Relaxed structures from a DFT study of interstitial Ta in BN (F-43m)

They can include metastable forms and reference structures, such as a clean host or a free molecule. Learned potentials proposed many of the starting structures, and made any amorphous part.

A periodic cell (B64N64Ta, net moment 1 μB), relaxed in HSE06:
129
Lattice="-7.2194 0 7.2194 0 7.2194 7.2194 -7.2194 7.2194 0" pbc="T T T"
B -5.457 5.417 0.057
B -1.781 0.034 1.78
B -3.604 1.825 1.796
B -7.235 5.42 1.818
B -3.616 5.405 1.798
B -5.419 7.196 1.784
N -2.702 2.722 2.7
N -4.519 4.51 2.707
N -6.321 6.317 2.701
N -8.106 8.148 2.694
B -3.54 0.101 3.54
B -5.412 1.819 3.607
B -1.795 1.825 3.604
B -7.227 3.616 3.613
B -3.608 3.615 3.608
B -5.42 5.416 3.607
B -1.798 5.404 3.616
B -8.946 5.472 3.573
B -7.205 7.237 3.603
B -3.602 7.186 3.601
B -5.434 8.921 3.584
B -7.245 10.797 3.668
N -4.512 2.715 4.51
N -6.32 4.518 4.511
N -2.708 4.51 4.517
N -4.513 6.311 4.512
N -8.07 6.372 4.497
N -6.332 8.103 4.514
N -9.896 8.167 4.497
N -8.151 9.898 4.527
B -10.473 5.74 5.254
B -5.408 0.031 5.408
B -7.221 1.815 5.417
B -3.606 1.818 5.412
B -5.417 3.616 5.416
B -8.994 3.662 5.425
B -7.21 5.433 5.414
B -3.607 5.416 5.419
B -5.417 7.216 5.417
B -1.785 7.197 5.418
B -8.978 7.27 5.411
B -3.588 8.925 5.43
B -7.255 8.987 5.427
B -9.041 10.824 5.433
B -0.053 5.414 5.456
B -5.81 10.876 5.819
N -6.317 2.716 6.314
N -8.099 4.525 6.337
N -4.513 4.517 6.318
N -6.317 6.323 6.316
N -2.703 6.317 6.318
N -11.73 8.131 6.314
N -8.128 8.119 6.33
N -4.516 8.104 6.331
N -9.938 9.925 6.326
N -9.88 6.399 6.37
N -6.433 9.798 6.433
N -8.174 11.731 6.37
B -7.214 0.014 7.213
B -9.025 1.828 7.207
B -5.418 1.814 7.219
B -7.22 3.626 7.219
B -3.613 3.615 7.226
B -9.019 5.415 7.232
B -5.414 5.432 7.21
B -1.817 5.42 7.235
B -10.839 7.224 7.227
B -7.225 7.21 7.226
B -3.604 7.237 7.205
B -9.041 9.017 7.229
B -3.67 10.8 7.249
B -5.427 8.988 7.256
B -7.302 10.818 7.303
N -8.118 2.722 8.115
N -9.942 4.511 8.111
N -6.338 4.525 8.098
N -11.74 6.308 8.116
N -8.128 6.311 8.128
N -4.499 6.369 8.071
N -13.534 8.13 8.115
N -9.935 8.1 8.111
N -6.331 8.118 8.128
N -2.697 8.148 8.103
N -11.731 9.931 8.123
N -9.922 11.736 8.118
N -8.116 13.553 8.113
N -8.159 9.913 8.157
N -4.528 9.897 8.152
N -6.374 11.732 8.175
B -3.573 5.47 8.95
B -7.208 1.827 9.023
B -9.022 3.618 9.021
B -5.427 3.659 8.993
B -7.231 5.414 9.02
B -9.028 7.201 9.029
B -5.41 7.27 8.979
B -10.839 8.962 8.98
B -7.229 9.017 9.043
B -9.035 10.832 9.035
B -5.434 10.825 9.042
N -11.805 11.935 9.688
N -8.112 4.51 9.94
N -9.924 6.295 9.922
N -6.369 6.395 9.882
N -11.74 8.056 9.878
N -8.113 8.101 9.934
N -4.499 8.168 9.895
N -9.858 9.807 9.852
N -13.518 9.941 9.944
N -6.329 9.925 9.937
N -8.12 11.737 9.919
N -9.886 13.584 9.883
B -5.25 5.74 10.479
B -7.226 7.224 10.84
B -8.982 8.964 10.839
B -10.783 10.277 10.772
N -11.646 9.569 11.637
N -11.643 13.714 11.636
N -8.118 6.307 11.738
N -9.882 8.057 11.737
N -6.317 8.132 11.728
N -8.127 9.932 11.728
Ta -11.707 11.623 11.724
N -9.682 11.945 11.802
N -13.743 11.599 11.936
N -8.118 8.131 13.531
N -9.951 9.945 13.514
N -13.531 13.541 13.529
N -11.947 11.597 13.756

A periodic cell (B64N64Ta, charge -1), relaxed in HSE06:
129
Lattice="-7.2194 0 7.2194 0 7.2194 7.2194 -7.2194 7.2194 0" pbc="T T T"
B -5.415 3.604 1.822
B -3.613 5.405 1.811
N -8.034 8.204 2.53
N -2.758 2.755 2.628
N -6.263 6.261 2.628
N -4.516 4.503 2.711
B -1.662 2.147 3.338
B -6.87 7.357 3.339
B -5.404 1.793 3.615
B -7.225 3.614 3.615
B -3.619 3.61 3.607
B -5.409 5.4 3.608
N -6.058 8.06 4.315
N -8.18 10.179 4.312
N -4.502 2.687 4.508
N -6.332 4.517 4.508
N -2.726 4.533 4.498
N -4.486 6.292 4.498
N -8.365 6.066 4.632
N -10.172 7.874 4.631
Ta -8.123 8.114 4.625
B -9.423 6.815 5.333
B -5.412 3.607 5.402
B -1.805 3.635 5.361
B -7.294 5.389 5.429
B -3.607 5.411 5.396
B -5.383 7.214 5.362
B -10.849 8.944 5.429
B -3.614 9.021 5.41
B -5.415 10.822 5.414
B -7.217 12.623 5.41
B -7.153 9.083 5.948
N -6.312 2.707 6.299
N -8.137 4.476 6.344
N -4.507 4.511 6.295
N -6.34 6.336 6.292
N -2.703 6.315 6.307
N -11.761 8.1 6.344
N -4.509 8.122 6.313
N -9.902 9.898 6.292
N -8.115 11.728 6.313
N -10.037 6.201 6.447
N -6.233 10.004 6.435
N -8.005 8.232 6.679
B -5.404 1.801 7.2
B -7.217 3.614 7.2
B -3.595 3.6 7.19
B -5.418 5.423 7.19
B -1.803 5.411 7.211
B -3.607 7.215 7.211
B -3.616 10.812 7.228
B -5.426 12.622 7.228
B -9.04 5.383 7.252
B -10.855 7.198 7.252
B -7.193 7.207 7.313
B -9.03 9.044 7.312
B -5.368 9.015 7.279
B -7.222 10.869 7.279
N -8.109 2.731 8.077
N -9.938 4.501 8.125
N -6.307 4.524 8.091
N -11.736 6.301 8.125
N -8.122 6.302 8.134
N -4.509 6.315 8.105
N -13.506 8.129 8.077
N -9.935 8.115 8.134
N -2.705 8.12 8.112
N -11.713 9.93 8.091
N -4.498 9.918 8.143
N -9.923 11.729 8.105
N -6.32 11.739 8.143
N -8.118 13.532 8.112
N -6.265 8.112 8.184
N -8.126 9.973 8.184
B -7.161 1.857 8.938
B -9.022 3.644 8.982
B -5.392 3.626 8.989
B -7.214 5.427 9.003
B -3.604 5.414 9.005
B -12.593 7.216 8.982
B -9.024 7.214 9.023
B -5.394 7.213 9.043
B -1.793 7.225 9.003
B -10.811 9.023 9.003
B -3.612 9.012 9.024
B -9.024 10.844 9.043
B -7.225 12.626 9.025
B -7.207 9.03 9.052
N -8.107 4.56 9.871
N -9.924 6.314 9.918
N -6.314 6.31 9.921
N -11.678 8.131 9.871
N -8.12 8.118 9.928
N -4.513 8.108 9.926
N -9.927 9.924 9.921
N -6.312 9.926 9.944
N -13.495 9.963 9.877
N -11.727 11.73 9.905
N -8.129 11.726 9.926
N -9.929 13.528 9.908
B -7.179 3.68 10.779
B -9.02 5.419 10.81
B -10.819 7.218 10.81
B -7.215 7.211 10.826
B -3.67 7.165 10.822
B -9.026 9.023 10.825
B -12.557 9.06 10.779
B -10.845 10.81 10.824
B -12.647 12.612 10.824
B -9.073 12.568 10.823
N -8.12 6.311 11.725
N -9.926 8.118 11.724
N -6.317 8.111 11.73
N -11.724 9.932 11.726
N -8.127 9.921 11.73
N -13.525 11.733 11.726
N -9.988 11.663 11.726
N -11.794 13.469 11.726
B -9.023 7.215 12.627
B -7.216 9.022 12.627
B -9.045 10.81 12.636
B -10.896 12.561 12.649
B -12.647 14.412 12.636
N -8.12 8.118 13.527
N -9.935 9.912 13.538
N -11.761 11.696 13.549
N -13.545 13.522 13.538
B -7.213 7.218 14.43
B -9.02 9.025 14.43

A periodic cell (B64N64Ta, charge -3), relaxed in HSE06:
129
Lattice="-7.2194 0 7.2194 0 7.2194 7.2194 -7.2194 7.2194 0" pbc="T T T"
B -3.531 3.592 0.071
B -3.61 1.83 1.782
B -5.417 3.626 1.792
B -7.205 5.405 1.805
B -9.005 7.216 1.805
N -2.704 2.709 2.701
N -4.508 4.518 2.701
N -6.309 6.306 2.701
N -8.109 8.119 2.7
B -3.599 0.062 3.57
B -1.817 1.794 3.61
B -7.222 3.614 3.613
B -3.611 3.616 3.598
B -0.071 3.579 3.612
B -5.41 5.415 3.597
B -7.207 7.213 3.605
B -5.415 8.944 3.607
B -9.001 5.435 3.667
N -4.514 2.713 4.506
N -6.312 4.516 4.515
N -2.719 4.514 4.506
N -8.088 6.35 4.519
N -4.51 6.317 4.511
N -9.922 8.136 4.506
N -6.335 8.094 4.507
N -8.178 9.882 4.507
B -7.21 1.802 5.414
B -5.412 3.61 5.416
B -1.838 3.604 5.425
B -7.206 5.424 5.428
B -3.609 5.42 5.415
B -0.097 5.422 5.398
B -5.414 7.226 5.413
B -9.005 7.251 5.428
B -10.837 9.014 5.416
B -7.253 8.991 5.416
B -3.585 8.952 5.438
B -8.95 3.602 5.462
B -6.046 11.06 5.744
B -10.47 5.33 5.767
N -6.304 2.706 6.318
N -4.515 4.52 6.318
N -6.313 6.331 6.315
N -2.713 6.325 6.318
N -11.731 8.115 6.304
N -8.132 8.127 6.321
N -4.51 8.115 6.326
N -9.95 9.924 6.321
N -8.227 11.741 6.348
N -8.056 4.51 6.364
N -9.826 6.436 6.398
N -6.438 9.811 6.37
B -5.648 12.218 6.835
B -8.992 1.791 7.223
B -7.198 3.614 7.234
B -5.415 5.439 7.215
B -1.831 5.411 7.234
B -7.223 7.24 7.218
B -3.61 7.243 7.205
B -12.624 9.009 7.217
B -9.035 9.035 7.233
B -5.426 9.042 7.2
B -10.834 10.832 7.232
B -7.254 10.833 7.235
B -8.974 5.431 7.271
B -10.83 7.22 7.265
N -8.093 2.697 8.131
N -6.34 4.527 8.098
N -8.111 6.34 8.132
N -4.508 6.382 8.064
N -13.515 8.106 8.111
N -9.913 8.144 8.121
N -2.691 8.126 8.117
N -6.328 8.157 8.101
N -11.73 9.935 8.128
N -8.162 9.933 8.143
N -4.508 9.933 8.114
N -9.935 11.74 8.128
N -8.11 13.529 8.117
N -9.846 4.504 8.188
N -11.634 6.39 8.193
N -6.35 11.695 8.155
B -8.995 3.615 9.045
B -5.43 3.675 9.01
B -10.821 5.449 9.008
B -7.245 5.432 9.015
B -3.603 5.466 8.975
B -12.578 7.179 8.992
B -9.027 7.234 9.03
B -5.432 7.288 8.971
B -14.409 9.016 9.024
B -10.83 8.985 9.004
B -7.233 9.05 9.019
B -9.033 10.836 9.038
N -11.856 11.974 9.676
N -6.432 6.422 9.838
N -8.128 4.512 9.921
N -9.904 6.32 9.942
N -11.735 8.087 9.906
N -8.121 8.137 9.923
N -4.509 8.189 9.871
N -9.863 9.839 9.878
N -13.527 9.928 9.935
N -6.321 9.941 9.923
N -8.133 11.733 9.947
N -9.908 13.555 9.923
B -5.325 5.775 10.474
B -9.025 5.424 10.825
B -10.814 7.212 10.825
B -7.252 7.249 10.818
B -8.988 8.987 10.841
B -5.421 9.043 10.811
B -10.794 10.345 10.803
N -11.82 13.758 11.516
N -8.158 6.34 11.715
N -9.881 8.079 11.747
N -6.342 8.155 11.714
N -11.639 9.597 11.662
N -8.099 9.914 11.737
Ta -11.775 11.676 11.743
N -13.874 11.637 11.8
N -9.686 11.836 11.943
B -9.01 7.209 12.634
B -5.426 7.225 12.575
N -8.096 8.106 13.538
N -13.553 13.524 13.464
N -9.877 9.894 13.556
N -11.408 11.831 13.788
B -14.395 14.407 14.421

A periodic cell (B64N64Ta, charge -2, net moment 1 μB), relaxed in HSE06:
129
Lattice="-7.2194 0 7.2194 0 7.2194 7.2194 -7.2194 7.2194 0" pbc="T T T"
B -5.463 5.417 0.059
B -1.785 0.035 1.781
B -3.611 1.823 1.795
B -3.616 5.411 1.795
N -2.704 2.724 2.7
N -4.52 4.512 2.707
N -6.32 6.321 2.701
N -8.105 8.153 2.695
B -3.555 0.084 3.549
B -5.416 1.814 3.604
B -1.796 1.823 3.608
B -3.609 3.616 3.607
B -5.421 5.42 3.607
B -1.795 5.41 3.615
B -8.948 5.477 3.567
B -7.2 7.242 3.607
B -3.599 7.19 3.603
B -5.421 8.936 3.581
B -7.237 10.811 3.686
N -4.513 2.715 4.509
N -6.318 4.521 4.508
N -2.71 4.511 4.515
N -4.516 6.311 4.51
N -8.064 6.378 4.495
N -6.329 8.105 4.511
N -9.898 8.166 4.497
N -8.155 9.896 4.527
B -10.498 5.7 5.274
B -5.404 0.018 5.398
B -7.218 1.819 5.408
B -3.606 1.813 5.411
B -5.419 3.618 5.414
B -9.025 3.652 5.386
B -7.215 5.434 5.413
B -3.608 5.419 5.418
B -5.418 7.22 5.418
B -1.789 7.195 5.411
B -8.986 7.261 5.413
B -3.595 8.934 5.417
B -7.245 8.989 5.431
B -9.039 10.825 5.436
B -0.056 5.412 5.458
B -5.8 10.897 5.808
N -6.316 2.718 6.312
N -8.103 4.526 6.332
N -4.514 4.518 6.314
N -6.319 6.323 6.315
N -2.706 6.317 6.319
N -11.731 8.13 6.312
N -8.127 8.116 6.327
N -4.519 8.099 6.336
N -9.938 9.923 6.323
N -9.877 6.401 6.37
N -6.429 9.791 6.43
N -8.186 11.734 6.375
B -7.216 0.019 7.211
B -9.034 1.838 7.205
B -5.416 1.818 7.218
B -7.223 3.634 7.216
B -3.611 3.615 7.226
B -9.021 5.418 7.225
B -5.414 5.433 7.213
B -1.82 5.418 7.235
B -10.834 7.222 7.225
B -7.226 7.212 7.227
B -3.61 7.237 7.206
B -9.039 9.014 7.229
B -3.686 10.81 7.242
B -5.434 8.986 7.251
B -7.287 10.808 7.287
N -8.119 2.728 8.115
N -9.944 4.516 8.112
N -6.338 4.526 8.097
N -11.74 6.315 8.119
N -8.129 6.311 8.126
N -4.5 6.369 8.068
N -13.534 8.136 8.115
N -9.934 8.098 8.105
N -6.332 8.115 8.129
N -2.7 8.15 8.104
N -11.732 9.931 8.112
N -8.153 9.91 8.147
N -9.917 11.739 8.105
N -8.118 13.556 8.114
N -4.532 9.896 8.155
N -6.381 11.735 8.185
B -3.576 5.455 8.95
B -7.204 1.838 9.027
B -9.022 3.623 9.021
B -5.404 3.666 9.002
B -7.226 5.42 9.022
B -12.633 7.203 9.005
B -9.026 7.207 9.029
B -5.418 7.256 8.989
B -10.829 8.985 8.978
B -7.235 9.012 9.041
B -9.04 10.82 9.022
B -5.44 10.825 9.039
B -7.239 12.637 9.039
N -11.777 11.916 9.668
N -9.859 9.808 9.797
N -8.113 4.514 9.941
N -9.924 6.297 9.92
N -6.367 6.393 9.873
N -11.736 8.059 9.872
N -8.115 8.099 9.933
N -4.502 8.167 9.896
N -13.516 9.949 9.945
N -6.329 9.923 9.934
N -8.12 11.737 9.914
N -9.884 13.589 9.879
B -5.256 5.692 10.486
B -7.227 7.22 10.83
B -9.022 9.012 10.848
B -7.226 10.833 10.83
B -10.59 10.212 10.942
N -11.639 9.549 11.622
N -11.646 13.715 11.637
N -8.12 6.311 11.737
N -9.886 8.035 11.742
N -6.318 8.129 11.725
N -8.105 9.937 11.725
Ta -11.723 11.605 11.722
N -9.668 11.972 11.787
N -13.781 11.595 11.977
N -8.121 8.137 13.529
N -9.957 9.946 13.525
N -13.539 13.549 13.535
N -11.979 11.602 13.784

A periodic cell (B64N64Ta, charge +5), relaxed in DD-RSH-CAM:
129
Lattice="-7.2194 0 7.2194 0 7.2194 7.2194 -7.2194 7.2194 0" pbc="T T T"
B -1.811 1.807 1.794
N -2.7 2.695 2.656
N -4.529 4.527 2.687
N -6.34 6.338 2.686
N -8.166 8.162 2.662
B -5.445 5.442 3.609
B -7.187 7.182 3.643
B -3.689 3.686 3.662
B -9.039 9.035 3.746
N -4.534 2.729 4.488
N -6.337 4.534 4.489
N -2.732 4.53 4.488
N -8.141 6.338 4.485
N -4.537 6.334 4.489
N -9.951 8.138 4.503
N -6.342 8.136 4.485
N -8.141 9.947 4.504
B -3.636 1.833 5.415
B -5.434 3.641 5.396
B -1.837 3.633 5.415
B -7.22 5.442 5.385
B -3.645 5.43 5.396
B -9.033 7.242 5.404
B -5.445 7.217 5.385
B -7.245 9.029 5.404
N -6.34 2.729 6.294
N -8.135 4.53 6.295
N -4.535 4.532 6.292
N -9.948 6.339 6.292
N -6.338 6.335 6.289
N -2.732 6.336 6.295
N -11.755 8.146 6.291
N -8.144 8.14 6.293
N -4.534 8.133 6.295
N -9.951 9.947 6.295
N -6.343 9.944 6.291
N -8.149 11.751 6.292
B -7.167 3.688 7.139
B -3.691 7.163 7.138
B -5.413 1.833 7.192
B -3.63 3.627 7.199
B -5.434 5.431 7.185
B -1.836 5.409 7.193
B -8.969 5.521 7.188
B -7.244 7.24 7.195
B -10.846 7.261 7.198
B -9.05 9.047 7.201
B -5.524 8.966 7.188
B -7.263 10.843 7.198
N -8.168 2.694 8.134
N -6.339 4.53 8.095
N -11.752 6.338 8.096
N -4.534 6.336 8.095
N -8.116 6.366 8.098
N -13.542 8.137 8.095
N -9.948 8.143 8.098
N -6.37 8.113 8.098
N -2.698 8.166 8.132
N -11.751 9.947 8.095
N -8.146 9.945 8.097
N -9.95 11.747 8.096
N -6.341 11.75 8.096
N -8.14 13.539 8.095
N -9.781 4.704 8.248
N -4.708 9.78 8.249
B -5.413 3.633 8.993
B -3.637 5.41 8.993
B -7.219 5.459 9
B -12.644 7.242 9.015
B -5.462 7.216 9
B -9.043 7.263 9.005
B -14.3 9.035 9.01
B -10.846 9.047 8.998
B -7.267 9.04 9.005
B -9.05 10.843 8.998
B -7.245 12.641 9.016
B -9.038 14.297 9.009
B -8.976 3.776 9.071
B -10.857 5.523 9.078
B -3.78 8.973 9.071
B -5.527 10.854 9.078
N -8.109 4.551 9.938
N -6.34 6.337 9.899
N -9.949 6.366 9.93
N -11.753 8.139 9.902
N -8.147 8.143 9.903
N -4.555 8.106 9.938
N -13.541 9.947 9.905
N -9.949 9.946 9.9
N -6.369 9.946 9.93
N -8.142 11.75 9.903
N -11.755 11.752 9.897
N -9.951 13.538 9.906
B -7.238 3.634 10.811
B -5.443 5.439 10.784
B -9.049 5.459 10.83
B -10.854 7.242 10.807
B -7.247 7.244 10.803
B -3.638 7.234 10.811
B -12.644 9.029 10.802
B -9.045 9.042 10.786
B -5.462 9.046 10.83
B -10.849 10.845 10.785
B -7.245 10.851 10.808
B -9.034 12.64 10.803
N -8.149 6.339 11.708
N -9.95 8.119 11.684
N -6.341 8.147 11.707
N -11.757 9.944 11.701
N -8.122 9.947 11.684
N -13.592 11.752 11.675
N -9.948 11.753 11.702
N -11.756 13.587 11.675
B -10.864 8.974 12.529
B -12.735 10.847 12.528
B -8.977 10.86 12.529
B -10.851 12.732 12.529
B -7.265 5.439 12.606
B -9.051 7.218 12.589
B -5.442 7.261 12.605
B -7.222 9.048 12.589
N -11.932 11.927 13.32
N -9.811 9.81 13.358
N -8.115 8.112 13.494
N -13.591 13.588 13.51
B -8.984 8.981 14.269
B -7.24 7.236 14.412
Ta -10.901 10.897 14.411
B -12.738 12.735 14.412

A periodic cell (B64N64Ta, charge +4, net moment 1 μB), relaxed in DD-RSH-CAM:
129
Lattice="-7.2194 0 7.2194 0 7.2194 7.2194 -7.2194 7.2194 0" pbc="T T T"
B -1.829 1.82 1.776
N -2.696 2.7 2.66
N -4.529 4.523 2.69
N -6.341 6.334 2.685
N -8.172 8.166 2.656
B -5.441 5.436 3.607
B -7.187 7.181 3.642
B -3.685 3.681 3.653
B -9.041 9.037 3.739
N -4.533 2.727 4.49
N -6.337 4.532 4.49
N -2.731 4.529 4.49
N -8.142 6.335 4.486
N -4.537 6.334 4.491
N -9.951 8.135 4.505
N -6.342 8.135 4.485
N -8.142 9.945 4.505
B -3.636 1.83 5.415
B -5.434 3.641 5.395
B -1.837 3.631 5.415
B -7.223 5.437 5.389
B -3.645 5.432 5.396
B -9.036 7.233 5.407
B -5.44 7.222 5.39
B -7.242 9.03 5.407
N -6.338 2.727 6.295
N -8.134 4.526 6.297
N -4.535 4.531 6.293
N -9.953 6.327 6.297
N -6.337 6.335 6.291
N -2.733 6.336 6.294
N -11.754 8.143 6.293
N -8.145 8.137 6.294
N -4.531 8.136 6.298
N -9.952 9.945 6.297
N -6.346 9.944 6.29
N -8.152 11.75 6.291
B -7.176 3.681 7.143
B -3.689 7.176 7.141
B -5.414 1.829 7.193
B -3.631 3.625 7.199
Ta -10.883 3.751 7.193
B -5.434 5.432 7.186
B -1.837 5.411 7.192
B -8.965 5.513 7.208
B -10.847 7.247 7.2
B -7.239 7.244 7.198
B -9.049 9.042 7.202
B -5.505 8.985 7.204
B -7.26 10.841 7.198
N -8.163 2.698 8.136
N -6.337 4.529 8.096
N -11.748 6.326 8.092
N -4.534 6.336 8.095
N -8.106 6.373 8.102
N -13.541 8.134 8.095
N -9.949 8.139 8.097
N -6.37 8.115 8.099
N -2.705 8.167 8.125
N -11.75 9.945 8.095
N -8.149 9.943 8.097
N -9.952 11.746 8.095
N -6.347 11.746 8.095
N -8.143 13.539 8.094
N -9.741 4.726 8.293
N -4.72 9.793 8.253
B -5.415 3.631 8.994
B -3.638 5.411 8.992
B -7.214 5.461 9.003
B -12.641 7.232 9.013
B -5.462 7.221 8.998
B -9.041 7.262 9.008
B -14.308 9.035 9.008
B -10.847 9.042 8.999
B -7.264 9.04 9.006
B -3.806 8.983 9.048
B -9.05 10.841 8.999
B -7.243 12.635 9.012
B -9.042 14.303 9.006
B -8.962 3.791 9.084
B -10.838 5.513 9.081
B -5.518 10.827 9.066
N -6.338 6.34 9.898
N -9.946 6.371 9.94
N -11.752 8.135 9.901
N -8.146 8.143 9.903
N -4.556 8.109 9.937
N -13.54 9.944 9.905
N -9.95 9.943 9.898
N -6.376 9.944 9.937
N -8.144 11.748 9.902
N -11.755 11.75 9.895
N -9.952 13.538 9.903
N -8.094 4.556 9.952
B -7.236 3.634 10.813
B -5.445 5.439 10.783
B -9.047 5.46 10.835
B -10.851 7.244 10.811
B -7.247 7.245 10.802
B -3.639 7.237 10.807
B -12.64 9.03 10.806
B -9.044 9.041 10.788
B -5.463 9.047 10.828
B -10.85 10.842 10.789
B -7.245 10.846 10.807
B -9.037 12.635 10.805
N -8.15 6.341 11.709
N -9.95 8.119 11.682
N -6.341 8.145 11.707
N -11.757 9.944 11.7
N -8.115 9.945 11.676
N -9.95 11.748 11.698
N -13.599 11.753 11.667
N -11.758 13.592 11.668
B -10.846 8.991 12.548
B -8.987 10.832 12.537
B -12.735 10.858 12.53
B -10.872 12.718 12.529
B -7.266 5.439 12.604
B -9.052 7.222 12.588
B -5.444 7.259 12.605
B -7.223 9.048 12.587
N -9.801 9.809 13.341
N -11.969 11.933 13.29
N -8.113 8.111 13.492
N -13.599 13.591 13.509
B -9.003 8.985 14.241
B -7.242 7.237 14.409
B -12.74 12.719 14.392

A periodic cell (B64N64Ta, charge +3), relaxed in DD-RSH-CAM:
129
Lattice="-7.2194 0 7.2194 0 7.2194 7.2194 -7.2194 7.2194 0" pbc="T T T"
B -5.415 3.644 1.819
B -7.206 5.434 1.814
B -3.599 1.903 1.864
B -8.958 7.304 1.876
N -2.709 2.762 2.747
N -4.513 4.55 2.724
N -6.312 6.348 2.706
N -8.093 8.158 2.736
B -3.608 0.032 3.638
B -5.41 1.83 3.627
B -1.806 1.839 3.637
B -7.201 3.632 3.619
B -3.612 3.625 3.619
B -8.994 5.437 3.627
B -5.449 5.426 3.597
B -7.227 7.242 3.592
N -6.376 8.239 4.419
N -4.505 2.723 4.521
N -6.301 4.538 4.527
N -2.706 4.494 4.483
N -8.092 6.347 4.524
N -4.542 6.393 4.529
N -9.913 8.143 4.524
N -8.118 9.954 4.525
B -5.235 7.708 4.927
B -5.399 0.027 5.426
B -7.197 1.832 5.416
B -8.999 3.648 5.416
B -5.408 3.602 5.422
B -3.536 5.324 5.402
B -10.81 5.445 5.428
B -7.215 5.413 5.432
B -9.009 7.24 5.429
B -10.819 9.038 5.428
B -7.235 9.079 5.435
B -9.009 10.824 5.422
N -2.476 6.14 6.073
B -5.001 6.676 6.074
N -4.575 8.202 6.202
N -6.307 2.721 6.325
N -8.115 4.528 6.327
N -4.493 4.482 6.35
N -9.909 6.341 6.326
N -11.716 8.143 6.326
N -8.089 8.132 6.323
N -9.903 9.936 6.328
N -6.304 9.95 6.327
N -8.06 11.706 6.315
N -6.333 6.226 6.444
B -7.193 0.032 7.215
B -8.973 1.896 7.235
B -10.822 3.648 7.228
B -7.223 3.608 7.234
B -12.618 5.444 7.227
B -9.019 5.435 7.232
B -10.812 7.243 7.225
B -12.617 9.04 7.223
B -9.001 9.038 7.231
B -5.448 9.084 7.247
B -10.809 10.81 7.234
B -7.187 10.838 7.235
B -8.894 12.564 7.198
B -7.221 7.227 7.263
B -5.503 5.274 7.351
Ta -3.433 6.932 7.416
N -8.095 2.749 8.13
N -9.922 4.536 8.134
N -11.718 6.344 8.128
N -8.118 6.331 8.147
N -13.524 8.146 8.127
N -9.903 8.144 8.125
N -6.301 8.13 8.135
N -11.713 9.939 8.134
N -8.101 9.951 8.129
N -4.508 9.957 8.125
N -9.923 11.768 8.118
N -6.307 11.761 8.129
N -8.12 13.576 8.112
N -6.364 4.439 8.182
N -2.571 8.371 8.267
N -4.754 6.1 8.38
B -7.202 1.835 9.023
B -9.021 3.642 9.042
B -10.827 5.441 9.03
B -12.619 7.242 9.013
B -9.005 7.247 9.03
B -10.791 9.056 9.012
B -7.207 9.054 9.043
B -12.63 10.818 9.048
B -8.989 10.85 9.043
B -7.237 5.418 9.064
B -5.484 7.222 9.125
B -10.856 12.562 9.161
N -8.125 4.529 9.946
N -9.917 6.343 9.938
N -8.099 8.148 9.929
N -4.503 8.14 9.937
N -11.704 8.162 9.916
N -13.531 9.961 9.923
N -9.897 9.958 9.926
N -6.304 9.954 9.935
N -8.104 11.763 9.932
N -9.927 13.575 9.93
N -6.347 6.328 9.985
N -11.724 11.696 9.996
B -12.602 9.137 10.75
B -7.216 3.639 10.846
B -9.007 5.43 10.828
B -7.202 7.241 10.842
B -10.745 7.297 10.78
B -8.974 9.068 10.814
B -10.791 10.851 10.851
B -12.63 12.648 10.873
N -8.068 6.333 11.702
N -6.304 8.146 11.741
N -9.878 8.155 11.714
N -11.694 9.965 11.724
N -8.099 9.958 11.734
N -13.518 11.741 11.748
N -9.901 11.765 11.737
N -11.719 13.558 11.744
B -8.919 7.235 12.559
B -10.74 9.11 12.58
B -14.397 12.65 12.635
B -12.612 10.864 12.651
N -8.111 8.142 13.54
N -9.911 9.961 13.536
N -11.716 11.758 13.543
N -13.521 13.56 13.542
